Computed properties of TiRuGe (P-6m2)

This crystal was built from TiIrGe (P-6m2) by replacing Ir by Ru.

r2SCAN: meta-GGA DFT (our DFT code), gave the structure
PBEsol: plane-wave DFT (our DFT code), relaxed for itself

Computing times, on virtual CPUs of a shared AMD EPYC server
Method | k-points | One run
r2SCAN (our DFT code) | 11×11×14 | 38 s on 1 CPU
PBEsol (our DFT code) | 11×11×14 | 22 s on 1 CPU
OFR2 (VASP) | 11×11×14 | not given
TPSS (VASP) | 11×11×14 | not given
HSE06 (our DFT code) | 9×9×11 | 32 s on 4 CPUs
HISS+SOC (our DFT code) | 9×9×11 | 90 s on 12 CPUs
RPA@r2SCAN (VASP) | n/a | not given
One run is the wall time to compute the 3-atom cell from scratch, at fixed geometry with those k-points, plus any analysis of its bands, orbitals and charges, which differs between methods. The RPA's time for a cell covers about twenty starts of its program, on the primitive cell and several k-meshes, which count as one run.

A machine-learned potential finds that this structure, once disturbed, distorts and gains at least 10 meV per atom. The plasma energy is the unscreened one, from the bands' slopes on the Fermi surface, which was sampled on a fine grid of its own, and not on the k-mesh. It is not the plasmon's energy, which is shifted by transitions between bands. Among metals that have been measured, Drude fits to optical data mostly come within 10% of such values for simple and noble metals. They are up to about 40% lower for transition metals and their compounds, and lower still for strongly correlated ones. The mean over directions is a root mean square. The product ρλ of resistivity and mean free path follows from the Fermi surface alone, which was sampled on a fine grid of its own, and not on the k-mesh. It assumes one mean free path λ for all electrons, and gives neither ρ nor λ by itself. The smaller it is, the less resistivity a thin film's or wire's surfaces add. As a guide to real films it is rough: among metals that have been measured, fits to resistivity against thickness match it for some, and are larger for most, at times tenfold. The mean over directions is a harmonic one.

The crystal is hexagonal (P-6m2). Its primitive cell in POSCAR format:
TiRuGe
1.0
4.2079 0 0
-2.1039 3.6441 0
0 0 2.935
Ti Ge Ru
1 1 1
Direct
0 0 0
0.6667 0.3333 0.5
0.3333 0.6667 0.5

Property | r2SCAN | PBEsol
Formation energy (eV/atom) | −0.523 | −0.531
Volume per atom (Å³) | 15.00 | 14.72
Drude plasma energy (mean over directions), in eV | 4.85 | 5.02
Resistivity times mean free path, ρλ (mean over directions), in 10⁻¹⁶ Ω m² | 9.5 | 8.1

It has no band gap in r2SCAN, and the states at the Fermi level are mainly Ti d and Ru d. It has none in HSE06 or HISS+SOC either.

At 0 K, PBEsol finds no imaginary vibration at the zone centre, though the machine-learned potential SevenNet-l3i5 finds it unstable against strain. The RPA's numerical error is about 5 meV per atom in a crystal with a clear gap and 15 in one without, or at times three times that, so it doesn't resolve smaller differences. In RPA@r2SCAN (VASP), at the r2SCAN geometry, this crystal's formation energy from the elements is −0.477 eV/atom.